Relaxed structures: CoPt2Ni3

Films of CoPt2Ni3 with (10-10) faces were cut to different thicknesses. Each has the bulk's composition, and bare surfaces. Indices refer to the conventional cell of the ordered crystal (P-3m1). The in-plane lattice was held at the bulk's, and all atoms relaxed.

CoPt2Ni3 (P-3m1), spin-polarized, relaxed in PBEsol:
{"group": "P-3m1", "cell": {"a": 2.627, "c": 12.351}, "sites": [["Co", "1b", 0, 0, 0.5], ["Ni", "1a", 0, 0, 0], ["Ni", "2d", "1/3", "2/3", 0.1538], ["Pt", "2d", "1/3", "2/3", 0.6719]]}

The (10-10) surface of CoPt2Ni3 (P-3m1), 4.6 Å film, spin-polarized, relaxed in r2SCAN:
12
Lattice="2.6425 0 0 0 12.4603 0 0 0 16.7925" pbc="T T F"
Pt 0 8.314 6.599
Ni 0 1.831 6.752
Co 1.321 6.28 7.359
Ni 1.321 12.448 7.397
Pt 0 4.099 7.777
Ni 0 10.45 8.003
Ni 1.321 2.01 8.789
Pt 1.321 8.362 9.016
Ni 0 0.012 9.396
Co 0 6.181 9.433
Ni 1.321 10.629 10.04
Pt 1.321 4.146 10.194

The (10-10) surface of CoPt2Ni3 (P-3m1), 4.6 Å film, spin-polarized, relaxed in PBEsol:
12
Lattice="2.6275 0 0 0 12.3509 0 0 0 16.7925" pbc="T T F"
Pt 0 8.227 6.607
Ni 0 1.795 6.855
Co 1.314 6.212 7.385
Ni 1.314 12.277 7.416
Pt 0 4.085 7.77
Ni 0 10.331 7.956
Ni 1.314 2.02 8.836
Pt 1.314 8.265 9.022
Ni 0 0.074 9.376
Co 0 6.139 9.407
Ni 1.314 10.556 9.937
Pt 1.314 4.124 10.185

The (10-10) surface of CoPt2Ni3 (P-3m1), 6.8 Å film, spin-polarized, relaxed in r2SCAN:
18
Lattice="2.6425 0 0 0 12.4603 0 0 0 19.068" pbc="T T F"
Pt 0 8.255 6.476
Ni 0 1.802 6.823
Co 1.321 6.236 7.37
Ni 1.321 12.379 7.488
Pt 0 4.095 7.819
Ni 0 10.446 8.087
Ni 1.321 1.946 8.823
Pt 1.321 8.359 8.833
Ni 0 0 9.534
Co 0 6.23 9.534
Pt 1.321 4.102 10.235
Ni 1.321 10.515 10.245
Ni 0 2.014 10.981
Pt 0 8.365 11.249
Ni 1.321 0.081 11.58
Co 1.321 6.225 11.698
Ni 0 10.658 12.245
Pt 0 4.205 12.592

The (10-10) surface of CoPt2Ni3 (P-3m1), 6.8 Å film, spin-polarized, relaxed in PBEsol:
18
Lattice="2.6275 0 0 0 12.3509 0 0 0 19.068" pbc="T T F"
Pt 0 8.177 6.517
Ni 0 1.779 6.871
Co 1.314 6.17 7.39
Ni 1.314 12.265 7.514
Pt 0 4.061 7.822
Ni 0 10.355 8.072
Pt 1.314 8.274 8.845
Ni 1.314 1.945 8.859
Ni 0 0 9.534
Co 0 6.175 9.534
Pt 1.314 4.077 10.223
Ni 1.314 10.406 10.209
Ni 0 1.996 10.996
Pt 0 8.29 11.246
Ni 1.314 0.086 11.554
Co 1.314 6.181 11.678
Ni 0 10.572 12.197
Pt 0 4.174 12.551

The (10-10) surface of CoPt2Ni3 (P-3m1), 9.1 Å film, spin-polarized, relaxed in r2SCAN:
24
Lattice="2.6425 0 0 0 12.4603 0 0 0 21.3436" pbc="T T F"
Pt 0 8.198 6.437
Ni 0 1.789 6.87
Co 1.321 6.203 7.354
Ni 1.321 12.391 7.548
Pt 0 4.069 7.855
Ni 0 10.476 8.134
Pt 1.321 8.356 8.757
Ni 1.321 1.923 8.893
Co 0 6.215 9.529
Ni 0 12.404 9.628
Pt 1.321 4.111 10.249
Ni 1.321 10.497 10.315
Ni 0 1.963 11.029
Pt 0 8.35 11.095
Ni 1.321 0.056 11.716
Co 1.321 6.245 11.815
Ni 0 10.538 12.451
Pt 0 4.105 12.586
Ni 1.321 1.984 13.21
Pt 1.321 8.391 13.488
Ni 0 0.069 13.796
Co 0 6.257 13.99
Ni 1.321 10.672 14.473
Pt 1.321 4.262 14.907

The (10-10) surface of CoPt2Ni3 (P-3m1), 9.1 Å film, spin-polarized, relaxed in PBEsol:
24
Lattice="2.6275 0 0 0 12.3509 0 0 0 21.3436" pbc="T T F"
Pt 0 8.134 6.472
Ni 0 1.762 6.913
Co 1.314 6.138 7.385
Ni 1.314 12.274 7.591
Pt 0 4.035 7.858
Ni 0 10.37 8.121
Pt 1.314 8.276 8.772
Ni 1.314 1.931 8.92
Co 0 6.156 9.514
Ni 0 12.319 9.631
Pt 1.314 4.091 10.249
Ni 1.314 10.399 10.293
Ni 0 1.952 11.05
Pt 0 8.26 11.094
Ni 1.314 0.032 11.713
Co 1.314 6.195 11.83
Ni 0 10.42 12.424
Pt 0 4.074 12.572
Ni 1.314 1.981 13.222
Pt 1.314 8.316 13.486
Ni 0 0.077 13.752
Co 0 6.213 13.959
Ni 1.314 10.589 14.43
Pt 1.314 4.217 14.872
